Relaxed structures from a DFT study of La on Si's site in Si (Fd-3m)

They can include metastable forms and reference structures, such as a clean host or a free molecule. Learned potentials proposed many of the starting structures, and made any amorphous part.

A periodic cell (LaSi53, charge -1), relaxed in r2SCAN:
54
Lattice="8.1665 -8.1665 0 8.1665 0 8.1665 0 -8.1665 8.1665" pbc="T T T"
La 8.848 -7.484 1.772
Si 4.758 -3.411 1.925
Si 6.796 -5.417 2.629
Si 2.749 -1.369 2.627
Si 3.419 -4.746 3.346
Si 8.816 -10.282 3.422
Si 6.046 -7.513 3.422
Si 7.491 -8.838 4.728
Si 4.717 -6.116 4.745
Si 10.208 -6.127 4.735
Si 2.051 -3.444 4.745
Si 7.477 -3.359 4.739
Si 4.81 -0.687 4.739
Si 8.896 -12.982 6.114
Si 6.116 -10.216 6.074
Si 11.584 -10.216 6.084
Si 8.848 -7.484 6.111
Si 3.348 -7.438 6.115
Si 6.114 -4.751 6.084
Si 7.52 -11.578 7.393
Si 10.223 -8.862 7.447
Si 4.754 -8.813 7.393
Si 12.94 -6.166 7.381
Si 7.471 -6.11 7.447
Si 10.168 -3.394 7.381
Si 1.912 -6.251 7.526
Si 4.768 -3.398 7.458
Si 7.625 -0.544 7.529
Si 11.531 -12.967 8.725
Si 6.123 -12.944 8.684
Si 3.393 -10.211 8.685
Si 14.337 -10.163 8.725
Si 8.832 -10.214 8.803
Si 6.119 -7.501 8.802
Si 11.574 -7.471 8.797
Si 8.862 -4.759 8.798
Si 10.227 -11.578 10.124
Si 12.948 -8.856 10.119
Si 4.754 -6.105 10.121
Si 7.476 -3.385 10.12
Si 7.473 -8.86 10.176
Si 10.213 -6.12 10.172
Si 14.306 -12.937 11.511
Si 6.09 -10.241 11.511
Si 11.563 -10.192 11.512
Si 8.843 -7.489 11.529
Si 11.651 -15.61 11.594
Si 8.891 -12.852 11.595
Si 12.933 -11.566 12.849
Si 10.206 -8.844 12.895
Si 7.489 -6.127 12.895
Si 11.582 -12.918 14.237
Si 14.348 -15.704 14.281
Si 8.795 -10.152 14.28

A periodic cell (LaSi53, charge +1), relaxed in r2SCAN:
54
Lattice="8.1665 -8.1665 0 8.1665 0 8.1665 0 -8.1665 8.1665" pbc="T T T"
La 8.868 -7.459 1.786
Si 4.778 -3.395 2.087
Si 6.918 -5.543 2.401
Si 2.619 -1.24 2.395
Si 8.862 -10.31 3.431
Si 6.017 -7.469 3.431
Si 3.389 -4.779 3.413
Si 7.525 -8.806 4.69
Si 10.181 -6.152 4.691
Si 4.711 -6.11 4.827
Si 2.059 -3.451 4.824
Si 7.486 -3.326 4.839
Si 4.842 -0.678 4.838
Si 6.14 -10.191 6.03
Si 8.854 -12.986 6.138
Si 11.592 -10.213 6.133
Si 3.342 -7.481 6.143
Si 8.853 -7.48 6.108
Si 6.118 -4.743 6.134
Si 7.526 -11.513 7.399
Si 4.815 -8.81 7.402
Si 12.897 -6.141 7.405
Si 10.192 -3.439 7.405
Si 10.221 -8.84 7.455
Si 1.905 -6.255 7.525
Si 7.491 -6.113 7.455
Si 4.77 -3.396 7.506
Si 7.642 -0.528 7.542
Si 6.068 -12.846 8.662
Si 3.487 -10.272 8.666
Si 11.517 -12.98 8.754
Si 8.846 -10.186 8.819
Si 14.355 -10.145 8.757
Si 6.146 -7.489 8.819
Si 11.566 -7.466 8.82
Si 8.865 -4.768 8.82
Si 10.217 -11.568 10.133
Si 12.941 -8.844 10.134
Si 4.765 -6.116 10.132
Si 7.489 -3.391 10.135
Si 7.5 -8.832 10.187
Si 10.211 -6.122 10.186
Si 14.298 -12.926 11.514
Si 11.573 -10.201 11.515
Si 11.696 -15.66 11.606
Si 8.84 -12.805 11.607
Si 6.159 -10.174 11.585
Si 8.856 -7.477 11.555
Si 12.937 -11.563 12.851
Si 10.225 -8.848 12.888
Si 7.485 -6.107 12.887
Si 11.567 -12.933 14.196
Si 14.374 -15.639 14.319
Si 8.86 -10.129 14.318

A periodic cell (LaSi53, atomic moments summing to 0.4 μB), relaxed in r2SCAN:
54
Lattice="8.1665 -8.1665 0 8.1665 0 8.1665 0 -8.1665 8.1665" pbc="T T T"
La 8.853 -7.473 1.75
Si 4.773 -3.4 1.996
Si 6.883 -5.498 2.511
Si 2.662 -1.275 2.504
Si 8.84 -10.291 3.438
Si 6.037 -7.491 3.439
Si 3.413 -4.754 3.384
Si 7.512 -8.819 4.725
Si 10.2 -6.134 4.726
Si 4.718 -6.114 4.793
Si 2.054 -3.445 4.79
Si 7.491 -3.34 4.792
Si 4.827 -0.674 4.79
Si 8.884 -12.982 6.133
Si 6.13 -10.201 6.065
Si 11.594 -10.213 6.113
Si 8.855 -7.477 6.122
Si 3.348 -7.449 6.137
Si 6.118 -4.74 6.114
Si 7.529 -11.546 7.402
Si 4.784 -8.805 7.404
Si 12.928 -6.152 7.398
Si 10.182 -3.407 7.399
Si 10.228 -8.85 7.457
Si 1.922 -6.238 7.53
Si 7.482 -6.105 7.457
Si 4.773 -3.392 7.491
Si 7.626 -0.544 7.534
Si 11.531 -12.967 8.75
Si 6.104 -12.895 8.682
Si 3.442 -10.234 8.686
Si 8.844 -10.197 8.817
Si 14.348 -10.152 8.752
Si 6.135 -7.489 8.817
Si 11.576 -7.465 8.814
Si 8.867 -4.757 8.815
Si 10.227 -11.568 10.138
Si 12.948 -8.846 10.136
Si 4.764 -6.105 10.136
Si 7.486 -3.384 10.136
Si 7.489 -8.844 10.187
Si 10.219 -6.114 10.185
Si 14.31 -12.93 11.523
Si 11.569 -10.188 11.523
Si 8.854 -7.479 11.546
Si 11.673 -15.626 11.607
Si 8.873 -12.829 11.609
Si 6.125 -10.208 11.551
Si 12.939 -11.56 12.857
Si 10.217 -8.838 12.902
Si 7.494 -6.116 12.902
Si 11.58 -12.92 14.229
Si 14.364 -15.674 14.303
Si 8.826 -10.137 14.303

A periodic cell (LaSi53, atomic moments summing to 0.4 μB), relaxed in r2SCAN:
54
Lattice="8.1665 -8.1665 0 8.1665 0 8.1665 0 -8.1665 8.1665" pbc="T T T"
La 8.663 -7.333 1.714
Si 4.861 -3.526 2.031
Si 2.461 -1.11 2.259
Si 6.729 -5.378 2.625
Si 8.83 -10.274 3.39
Si 3.382 -4.781 3.393
Si 5.989 -7.484 3.457
Si 7.491 -8.828 4.704
Si 10.175 -6.156 4.703
Si 4.663 -6.133 4.833
Si 2.025 -3.43 4.754
Si 7.472 -3.329 4.825
Si 4.78 -0.682 4.751
Si 6.115 -10.217 6.046
Si 8.871 -12.985 6.091
Si 11.564 -10.217 6.092
Si 8.829 -7.488 6.107
Si 6.087 -4.747 6.121
Si 3.313 -7.493 6.17
Si 7.525 -11.558 7.374
Si 4.766 -8.855 7.419
Si 10.201 -8.859 7.444
Si 12.903 -6.185 7.37
Si 10.196 -3.426 7.412
Si 1.881 -6.239 7.516
Si 7.461 -6.119 7.451
Si 4.739 -3.393 7.486
Si 7.586 -0.543 7.512
Si 6.151 -12.98 8.632
Si 11.5 -12.977 8.739
Si 3.518 -10.349 8.736
Si 14.321 -10.154 8.742
Si 8.822 -10.21 8.807
Si 6.111 -7.505 8.806
Si 11.551 -7.478 8.804
Si 8.845 -4.768 8.805
Si 10.197 -11.58 10.134
Si 12.923 -8.85 10.134
Si 4.737 -6.117 10.121
Si 7.463 -3.389 10.121
Si 7.468 -8.855 10.177
Si 10.193 -6.127 10.175
Si 14.287 -12.941 11.495
Si 11.547 -10.204 11.52
Si 8.835 -7.496 11.538
Si 11.623 -15.655 11.557
Si 8.836 -12.822 11.622
Si 6.116 -10.216 11.556
Si 12.922 -11.579 12.843
Si 10.196 -8.855 12.901
Si 7.469 -6.125 12.877
Si 11.559 -12.943 14.209
Si 14.33 -15.695 14.256
Si 8.83 -10.144 14.33

A periodic cell (LaSi53, charge -1), relaxed in r2SCAN:
54
Lattice="8.1665 -8.1665 0 8.1665 0 8.1665 0 -8.1665 8.1665" pbc="T T T"
La 8.416 -7.225 1.635
Si 4.826 -3.489 2.002
Si 2.294 -0.914 2.04
Si 6.598 -5.22 2.862
Si 8.861 -10.208 3.353
Si 3.353 -4.724 3.386
Si 5.96 -7.451 3.52
Si 7.485 -8.819 4.705
Si 10.194 -6.154 4.698
Si 1.996 -3.386 4.746
Si 4.758 -0.64 4.724
Si 7.417 -3.33 4.785
Si 4.617 -6.068 4.851
Si 8.845 -12.936 6.094
Si 6.109 -10.201 6.059
Si 11.545 -10.172 6.083
Si 8.816 -7.46 6.101
Si 6.064 -4.713 6.143
Si 3.289 -7.469 6.175
Si 7.487 -11.556 7.417
Si 4.741 -8.843 7.416
Si 12.906 -6.153 7.4
Si 10.193 -3.401 7.396
Si 7.565 -0.532 7.436
Si 10.179 -8.827 7.452
Si 1.847 -6.216 7.516
Si 7.449 -6.092 7.454
Si 4.715 -3.348 7.492
Si 6.176 -13.018 8.727
Si 11.481 -12.947 8.745
Si 3.51 -10.343 8.744
Si 14.312 -10.112 8.741
Si 8.801 -10.186 8.816
Si 6.088 -7.48 8.797
Si 11.536 -7.448 8.814
Si 8.835 -4.732 8.797
Si 10.179 -11.556 10.146
Si 4.718 -6.098 10.126
Si 7.465 -3.345 10.123
Si 7.442 -8.823 10.177
Si 12.923 -8.8 10.15
Si 10.173 -6.093 10.18
Si 11.583 -15.67 11.511
Si 14.272 -12.902 11.478
Si 6.072 -10.187 11.537
Si 11.547 -10.18 11.524
Si 8.813 -7.466 11.539
Si 8.848 -12.829 11.636
Si 12.915 -11.556 12.852
Si 10.181 -8.83 12.888
Si 7.448 -6.084 12.872
Si 14.287 -15.657 14.235
Si 11.56 -12.932 14.215
Si 8.81 -10.157 14.288

A periodic cell (LaSi127, charge -1), relaxed in r2SCAN:
128
Lattice="10.8887 -10.8887 0 10.8887 0 10.8887 0 -10.8887 10.8887" pbc="T T T"
La 11.564 -10.213 1.697
Si 7.501 -6.141 1.989
Si 4.749 -3.389 1.989
Si 9.543 -8.183 2.671
Si 2.706 -1.346 2.669
Si 8.771 -10.248 3.449
Si 6.139 -7.484 3.373
Si 3.403 -4.749 3.373
Si 11.53 -13.005 3.45
Si 4.764 -6.124 4.728
Si 7.483 -3.404 4.728
Si 10.207 -11.57 4.777
Si 7.451 -8.851 4.779
Si 12.931 -8.846 4.776
Si 10.212 -6.092 4.776
Si 2.037 -3.437 4.78
Si 4.796 -0.676 4.778
Si 11.575 -15.686 6.148
Si 8.835 -12.941 6.117
Si 14.29 -12.929 6.103
Si 6.089 -10.2 6.147
Si 11.569 -10.207 6.139
Si 3.408 -7.479 6.103
Si 8.847 -7.486 6.101
Si 6.123 -4.764 6.098
Si 10.208 -14.3 7.475
Si 7.477 -11.568 7.475
Si 12.941 -11.579 7.484
Si 4.735 -8.843 7.492
Si 10.197 -8.835 7.483
Si 15.661 -8.848 7.474
Si 2.044 -6.152 7.491
Si 7.487 -6.126 7.466
Si 12.928 -6.115 7.474
Si 4.762 -3.401 7.467
Si 10.203 -3.376 7.491
Si 7.511 -0.684 7.49
Si 14.295 -15.657 8.829
Si 8.844 -15.649 8.837
Si 6.127 -12.932 8.837
Si 11.567 -12.935 8.837
Si 17.018 -12.935 8.829
Si 8.841 -10.209 8.837
Si 14.297 -10.206 8.837
Si 6.12 -7.48 8.829
Si 11.57 -7.479 8.837
Si 8.841 -4.759 8.829
Si 11.603 -18.408 8.851
Si 3.367 -10.173 8.853
Si 10.236 -17.017 10.165
Si 7.477 -14.299 10.202
Si 12.933 -14.298 10.195
Si 10.206 -11.571 10.196
Si 15.659 -11.573 10.195
Si 4.76 -11.541 10.164
Si 18.377 -8.876 10.165
Si 7.478 -8.843 10.195
Si 12.931 -8.845 10.196
Si 4.774 -6.115 10.199
Si 10.203 -6.118 10.195
Si 15.66 -6.117 10.202
Si 7.477 -3.411 10.199
Si 12.901 -3.4 10.165
Si 10.27 -0.615 10.247
Si 1.976 -8.909 10.253
Si 8.831 -18.36 11.471
Si 14.279 -18.386 11.497
Si 3.419 -12.948 11.472
Si 19.749 -12.916 11.496
Si 6.125 -15.653 11.566
Si 11.565 -15.653 11.556
Si 17.013 -15.651 11.562
Si 8.843 -12.933 11.553
Si 14.291 -12.931 11.556
Si 6.122 -10.212 11.556
Si 11.568 -10.208 11.557
Si 17.014 -10.204 11.557
Si 8.845 -7.485 11.556
Si 14.294 -7.482 11.553
Si 11.572 -4.763 11.557
Si 12.957 -17.015 12.889
Si 10.203 -14.29 12.919
Si 15.651 -14.289 12.924
Si 7.486 -11.573 12.919
Si 12.93 -11.57 12.92
Si 18.377 -11.595 12.888
Si 4.761 -8.821 12.89
Si 10.206 -8.846 12.92
Si 15.651 -8.843 12.92
Si 7.487 -6.125 12.924
Si 12.934 -6.125 12.92
Si 10.183 -3.399 12.889
Si 14.364 -21.057 14.337
Si 17.017 -18.382 14.281
Si 11.61 -18.299 14.335
Si 8.844 -15.667 14.261
Si 19.744 -15.654 14.281
Si 14.283 -15.648 14.281
Si 6.109 -12.932 14.26
Si 11.567 -12.932 14.278
Si 17.011 -12.922 14.281
Si 8.844 -10.21 14.279
Si 14.293 -10.206 14.278
Si 11.57 -7.483 14.279
Si 15.656 -17.009 15.632
Si 18.371 -14.295 15.633
Si 10.207 -11.57 15.641
Si 12.929 -8.847 15.641
Si 12.924 -14.288 15.652
Si 15.649 -11.563 15.652
Si 7.489 -8.852 15.651
Si 10.214 -6.127 15.652
Si 17.046 -21.104 17.034
Si 14.303 -18.362 17.006
Si 19.742 -18.38 17.005
Si 17.013 -15.652 17.005
Si 11.56 -15.618 17.034
Si 8.839 -12.937 16.992
Si 14.284 -12.923 17.005
Si 11.568 -10.208 17.003
Si 18.378 -17.017 18.362
Si 15.649 -14.288 18.362
Si 12.924 -11.564 18.376
Si 10.212 -8.852 18.376
Si 19.767 -21.131 19.738
Si 17.01 -18.372 19.726
Si 14.293 -15.654 19.725
Si 11.533 -12.897 19.739

A periodic cell (LaSi127, charge +1), relaxed in r2SCAN:
128
Lattice="10.8887 -10.8887 0 10.8887 0 10.8887 0 -10.8887 10.8887" pbc="T T T"
La 11.58 -10.196 1.693
Si 7.465 -6.1 2.052
Si 4.788 -3.423 2.053
Si 9.661 -8.295 2.426
Si 2.591 -1.225 2.424
Si 6.115 -7.483 3.405
Si 3.405 -4.774 3.405
Si 11.582 -13.025 3.459
Si 8.755 -10.197 3.459
Si 10.236 -11.544 4.756
Si 12.909 -8.87 4.758
Si 7.431 -8.824 4.832
Si 4.764 -6.125 4.775
Si 10.188 -6.064 4.835
Si 2.066 -3.458 4.833
Si 7.491 -3.399 4.777
Si 4.826 -0.701 4.836
Si 8.85 -12.929 6.097
Si 3.4 -7.488 6.129
Si 6.127 -4.763 6.129
Si 11.564 -15.686 6.161
Si 14.305 -12.94 6.154
Si 6.091 -10.213 6.161
Si 11.571 -10.207 6.154
Si 8.837 -7.473 6.154
Si 10.212 -14.279 7.474
Si 7.499 -11.566 7.472
Si 12.94 -11.575 7.503
Si 4.746 -8.842 7.508
Si 10.202 -8.838 7.502
Si 15.644 -8.848 7.475
Si 2.047 -6.143 7.508
Si 7.477 -6.112 7.511
Si 12.93 -6.135 7.474
Si 4.777 -3.412 7.511
Si 10.208 -3.381 7.511
Si 7.509 -0.682 7.511
Si 8.839 -15.635 8.826
Si 6.142 -12.936 8.825
Si 11.594 -18.403 8.859
Si 14.293 -15.661 8.858
Si 11.563 -12.929 8.852
Si 17.025 -12.929 8.859
Si 3.373 -10.183 8.859
Si 8.848 -10.214 8.852
Si 14.293 -10.199 8.854
Si 6.117 -7.484 8.859
Si 11.579 -7.485 8.853
Si 8.849 -4.752 8.86
Si 10.236 -16.983 10.161
Si 7.489 -14.287 10.208
Si 12.934 -14.289 10.208
Si 10.211 -11.567 10.218
Si 15.653 -11.569 10.208
Si 4.794 -11.541 10.161
Si 1.989 -8.899 10.248
Si 18.348 -8.873 10.161
Si 7.489 -8.845 10.208
Si 12.931 -8.847 10.219
Si 4.77 -6.118 10.227
Si 10.209 -6.124 10.208
Si 15.652 -6.125 10.209
Si 7.481 -3.408 10.227
Si 12.904 -3.429 10.16
Si 10.266 -0.622 10.259
Si 8.75 -18.274 11.431
Si 3.502 -13.027 11.431
Si 14.274 -18.391 11.532
Si 19.754 -12.911 11.532
Si 17.014 -15.652 11.583
Si 6.126 -15.65 11.56
Si 11.56 -15.64 11.567
Si 8.847 -12.93 11.572
Si 14.287 -12.922 11.569
Si 6.137 -10.217 11.567
Si 11.57 -10.207 11.578
Si 17.005 -10.197 11.567
Si 8.855 -7.491 11.569
Si 14.295 -7.483 11.572
Si 11.581 -4.772 11.567
Si 12.936 -17.007 12.903
Si 10.211 -14.282 12.936
Si 15.648 -14.285 12.926
Si 7.496 -11.567 12.936
Si 12.932 -11.567 12.937
Si 18.371 -11.573 12.903
Si 4.77 -8.842 12.903
Si 10.21 -8.846 12.937
Si 15.647 -8.847 12.936
Si 7.493 -6.13 12.926
Si 12.931 -6.131 12.935
Si 10.204 -3.406 12.903
Si 17.017 -18.38 14.287
Si 19.743 -15.653 14.287
Si 8.848 -15.638 14.295
Si 14.287 -15.649 14.287
Si 6.14 -12.93 14.295
Si 11.57 -12.925 14.297
Si 17.013 -12.923 14.287
Si 8.853 -10.207 14.297
Si 14.29 -10.206 14.298
Si 11.572 -7.488 14.298
Si 14.392 -21.107 14.352
Si 11.561 -18.276 14.351
Si 15.655 -17.011 15.632
Si 18.375 -14.292 15.633
Si 12.931 -14.288 15.654
Si 10.214 -11.564 15.66
Si 15.653 -11.567 15.654
Si 7.49 -8.847 15.653
Si 12.929 -8.849 15.66
Si 10.211 -6.125 15.654
Si 14.295 -18.373 16.987
Si 19.74 -18.375 17.011
Si 17.014 -15.651 17.002
Si 8.855 -12.923 17.02
Si 14.291 -12.927 17.012
Si 11.571 -10.207 17.025
Si 17.053 -21.087 17.052
Si 11.578 -15.614 17.051
Si 18.375 -17.011 18.361
Si 15.655 -14.291 18.362
Si 12.934 -11.571 18.382
Si 10.207 -8.843 18.381
Si 17 -18.364 19.716
Si 14.301 -15.667 19.715
Si 19.772 -21.12 19.751
Si 11.546 -12.894 19.752

A periodic cell (LaSi127, atomic moments summing to 0.4 μB), relaxed in r2SCAN:
128
Lattice="10.8887 -10.8887 0 10.8887 0 10.8887 0 -10.8887 10.8887" pbc="T T T"
La 11.564 -10.209 1.665
Si 7.482 -6.122 2.012
Si 4.769 -3.409 2.014
Si 9.62 -8.259 2.541
Si 2.624 -1.264 2.533
Si 6.129 -7.484 3.388
Si 3.404 -4.76 3.388
Si 11.556 -13.018 3.461
Si 8.76 -10.224 3.461
Si 4.765 -6.125 4.75
Si 7.485 -3.405 4.749
Si 10.221 -11.559 4.769
Si 12.92 -8.859 4.768
Si 7.438 -8.842 4.809
Si 10.203 -6.078 4.807
Si 2.048 -3.451 4.81
Si 4.811 -0.687 4.808
Si 8.84 -12.937 6.108
Si 14.296 -12.934 6.129
Si 11.57 -10.208 6.147
Si 3.405 -7.484 6.116
Si 8.843 -7.482 6.128
Si 6.125 -4.764 6.114
Si 11.57 -15.689 6.157
Si 6.088 -10.207 6.156
Si 10.21 -14.291 7.476
Si 7.487 -11.568 7.475
Si 12.939 -11.577 7.495
Si 4.74 -8.845 7.501
Si 10.201 -8.839 7.494
Si 15.652 -8.85 7.475
Si 2.045 -6.149 7.501
Si 7.482 -6.121 7.488
Si 12.928 -6.127 7.474
Si 4.768 -3.407 7.489
Si 10.205 -3.38 7.5
Si 7.509 -0.684 7.499
Si 14.295 -15.661 8.845
Si 8.841 -15.645 8.833
Si 6.133 -12.935 8.832
Si 11.566 -12.934 8.846
Si 17.022 -12.934 8.844
Si 8.843 -10.211 8.845
Si 14.296 -10.205 8.847
Si 6.117 -7.482 8.844
Si 11.573 -7.482 8.846
Si 8.843 -4.756 8.845
Si 11.598 -18.406 8.855
Si 3.371 -10.18 8.856
Si 10.236 -17.001 10.165
Si 7.482 -14.295 10.206
Si 12.934 -14.296 10.203
Si 10.208 -11.57 10.206
Si 15.657 -11.574 10.203
Si 4.776 -11.542 10.165
Si 1.986 -8.902 10.244
Si 18.362 -8.876 10.165
Si 7.482 -8.844 10.203
Si 12.931 -8.847 10.206
Si 4.771 -6.118 10.216
Si 10.204 -6.121 10.203
Si 15.656 -6.122 10.205
Si 7.48 -3.409 10.216
Si 12.903 -3.416 10.165
Si 10.262 -0.625 10.24
Si 14.275 -18.391 11.514
Si 8.79 -18.318 11.455
Si 3.462 -12.99 11.456
Si 19.753 -12.912 11.514
Si 6.125 -15.653 11.565
Si 17.014 -15.652 11.571
Si 11.563 -15.649 11.562
Si 8.845 -12.932 11.562
Si 14.29 -12.93 11.564
Si 6.128 -10.214 11.563
Si 11.569 -10.208 11.567
Si 17.009 -10.203 11.563
Si 8.848 -7.488 11.564
Si 14.294 -7.483 11.562
Si 11.575 -4.769 11.563
Si 12.947 -17.013 12.897
Si 10.206 -14.288 12.927
Si 15.651 -14.29 12.927
Si 7.489 -11.572 12.927
Si 12.931 -11.57 12.928
Si 18.375 -11.585 12.897
Si 4.764 -8.832 12.898
Si 10.208 -8.847 12.928
Si 15.649 -8.845 12.927
Si 7.488 -6.127 12.927
Si 12.933 -6.128 12.927
Si 10.193 -3.402 12.897
Si 14.378 -21.083 14.348
Si 17.017 -18.383 14.286
Si 11.586 -18.288 14.347
Si 8.846 -15.657 14.276
Si 19.745 -15.655 14.285
Si 14.283 -15.649 14.286
Si 6.121 -12.932 14.276
Si 11.568 -12.93 14.287
Si 17.011 -12.922 14.286
Si 8.848 -10.21 14.287
Si 14.291 -10.207 14.287
Si 11.571 -7.487 14.287
Si 15.656 -17.011 15.633
Si 18.372 -14.295 15.633
Si 10.209 -11.57 15.65
Si 12.93 -8.848 15.65
Si 12.926 -14.288 15.654
Si 15.649 -11.565 15.655
Si 7.49 -8.852 15.654
Si 10.213 -6.129 15.654
Si 17.049 -21.099 17.044
Si 14.299 -18.368 16.997
Si 19.742 -18.381 17.01
Si 17.014 -15.653 17.004
Si 11.568 -15.617 17.043
Si 8.845 -12.933 17.004
Si 14.286 -12.924 17.011
Si 11.569 -10.209 17.011
Si 18.376 -17.016 18.362
Si 15.651 -14.291 18.362
Si 12.927 -11.566 18.38
Si 10.212 -8.851 18.379
Si 19.765 -21.126 19.742
Si 17.005 -18.37 19.721
Si 14.296 -15.661 19.721
Si 11.54 -12.9 19.743

A periodic cell (LaSi127, charge -1), relaxed in r2SCAN:
128
Lattice="10.8887 -10.8887 0 10.8887 0 10.8887 0 -10.8887 10.8887" pbc="T T T"
La 11.085 -9.961 1.546
Si 4.818 -3.465 2.04
Si 2.271 -0.887 2.039
Si 7.509 -6.156 2.054
Si 9.334 -7.979 2.883
Si 11.628 -12.943 3.384
Si 6.103 -7.483 3.412
Si 3.404 -4.764 3.407
Si 8.719 -10.208 3.526
Si 10.231 -11.57 4.75
Si 12.93 -8.879 4.743
Si 4.749 -6.128 4.777
Si 10.188 -6.084 4.815
Si 2.038 -3.414 4.782
Si 7.487 -3.4 4.77
Si 4.775 -0.683 4.779
Si 7.397 -8.823 4.856
Si 11.574 -15.664 6.131
Si 8.855 -12.934 6.112
Si 14.293 -12.934 6.132
Si 11.562 -10.204 6.135
Si 3.4 -7.495 6.141
Si 6.121 -4.764 6.133
Si 6.062 -10.213 6.191
Si 8.829 -7.472 6.156
Si 10.208 -14.3 7.484
Si 7.488 -11.574 7.477
Si 12.93 -11.573 7.492
Si 4.715 -8.863 7.544
Si 15.655 -8.853 7.478
Si 10.196 -8.842 7.5
Si 2.031 -6.136 7.489
Si 7.473 -6.117 7.518
Si 12.929 -6.136 7.474
Si 4.76 -3.408 7.501
Si 10.216 -3.392 7.513
Si 7.477 -0.684 7.471
Si 8.848 -15.662 8.848
Si 6.142 -12.943 8.836
Si 14.291 -10.205 8.85
Si 11.571 -7.487 8.85
Si 11.605 -18.402 8.855
Si 14.285 -15.666 8.852
Si 11.564 -12.935 8.851
Si 17.016 -12.929 8.851
Si 3.349 -10.201 8.9
Si 8.842 -10.216 8.851
Si 6.106 -7.488 8.863
Si 8.841 -4.75 8.864
Si 10.233 -17.028 10.184
Si 7.482 -14.308 10.21
Si 12.924 -14.302 10.213
Si 4.774 -11.58 10.184
Si 10.204 -11.576 10.216
Si 15.652 -11.569 10.214
Si 7.477 -8.854 10.212
Si 18.379 -8.881 10.182
Si 12.93 -8.847 10.216
Si 4.76 -6.122 10.23
Si 10.209 -6.122 10.211
Si 15.664 -6.13 10.208
Si 7.479 -3.397 10.23
Si 12.94 -3.425 10.184
Si 10.235 -0.661 10.155
Si 1.966 -8.901 10.272
Si 8.838 -18.376 11.509
Si 14.273 -18.399 11.535
Si 3.52 -13.053 11.518
Si 19.765 -12.907 11.524
Si 6.156 -15.692 11.576
Si 11.556 -15.66 11.577
Si 17.008 -15.648 11.578
Si 8.838 -12.939 11.57
Si 14.285 -12.932 11.57
Si 6.117 -10.222 11.568
Si 11.568 -10.212 11.575
Si 17.012 -10.202 11.576
Si 8.848 -7.491 11.566
Si 14.295 -7.482 11.571
Si 11.578 -4.762 11.566
Si 12.94 -17.023 12.914
Si 10.204 -14.286 12.938
Si 15.646 -14.288 12.938
Si 7.482 -11.576 12.934
Si 12.928 -11.574 12.939
Si 18.385 -11.573 12.916
Si 4.75 -8.855 12.919
Si 10.205 -8.85 12.936
Si 15.641 -8.848 12.94
Si 7.487 -6.126 12.927
Si 12.931 -6.125 12.934
Si 10.219 -3.383 12.915
Si 14.313 -21.15 14.278
Si 17.009 -18.385 14.278
Si 14.283 -15.656 14.293
Si 8.843 -15.643 14.296
Si 19.746 -15.644 14.275
Si 6.122 -12.94 14.294
Si 11.569 -12.936 14.3
Si 17.017 -12.925 14.292
Si 8.847 -10.218 14.295
Si 14.289 -10.214 14.3
Si 11.572 -7.49 14.295
Si 11.578 -18.296 14.36
Si 15.652 -17.021 15.642
Si 18.379 -14.295 15.643
Si 7.483 -8.851 15.648
Si 10.209 -6.121 15.647
Si 12.927 -14.298 15.664
Si 10.209 -11.575 15.662
Si 15.652 -11.572 15.663
Si 12.929 -8.853 15.662
Si 17.018 -21.107 17.011
Si 14.289 -18.389 16.996
Si 19.742 -18.381 17.004
Si 17.015 -15.659 17.006
Si 8.85 -12.939 17.023
Si 14.291 -12.935 17.012
Si 11.567 -10.212 17.023
Si 11.565 -15.626 17.051
Si 18.379 -17.022 18.367
Si 15.655 -14.299 18.368
Si 12.937 -11.574 18.38
Si 10.206 -8.846 18.382
Si 19.732 -21.135 19.709
Si 17.018 -18.382 19.732
Si 14.3 -15.679 19.721
Si 11.572 -12.928 19.737

A periodic cell (LaSi53, charge -1), relaxed in r2SCAN:
54
Lattice="8.1665 -8.1665 0 8.1665 0 8.1665 0 -8.1665 8.1665" pbc="T T T"
Si 1.901 -0.516 1.888
Si 4.621 -3.251 2.017
Si 6.591 -5.19 2.921
Si 8.905 -10.161 3.34
Si 6.123 -7.497 3.433
Si 3.382 -4.717 3.407
Si 7.537 -8.852 4.727
Si 10.248 -6.155 4.713
Si 4.768 -6.082 4.746
Si 7.449 -3.448 4.678
Si 4.749 -0.625 4.728
Si 2.008 -3.373 4.75
Si 8.92 -12.974 6.135
Si 6.158 -10.217 6.09
Si 11.589 -10.198 6.095
Si 3.455 -7.494 6.068
Si 8.865 -7.47 6.104
Si 6.127 -4.747 6.147
Si 7.609 -0.792 7.31
Si 4.782 -8.858 7.439
Si 2.118 -6.231 7.443
Si 12.964 -6.141 7.447
Si 10.247 -3.409 7.422
Si 7.522 -11.577 7.459
Si 10.228 -8.839 7.456
Si 7.501 -6.113 7.471
Si 4.78 -3.372 7.483
Si 11.591 -12.953 8.754
Si 5.964 -12.758 8.82
Si 8.858 -10.197 8.832
Si 14.368 -10.182 8.753
Si 3.288 -10.084 8.805
Si 6.132 -7.488 8.816
Si 11.586 -7.469 8.83
Si 8.878 -4.745 8.813
La 7.995 -14.955 9.075
Si 10.242 -11.59 10.132
Si 12.996 -8.832 10.138
Si 7.485 -8.84 10.19
Si 4.769 -6.118 10.166
Si 10.225 -6.099 10.189
Si 7.522 -3.369 10.167
Si 11.553 -15.676 11.49
Si 8.912 -12.954 11.525
Si 14.341 -12.941 11.513
Si 11.621 -10.217 11.502
Si 8.875 -7.489 11.547
Si 6.091 -10.172 11.56
Si 12.98 -11.581 12.87
Si 10.259 -8.869 12.867
Si 7.521 -6.122 12.912
Si 11.612 -12.942 14.239
Si 8.888 -10.312 14.154
Si 14.348 -15.7 14.26
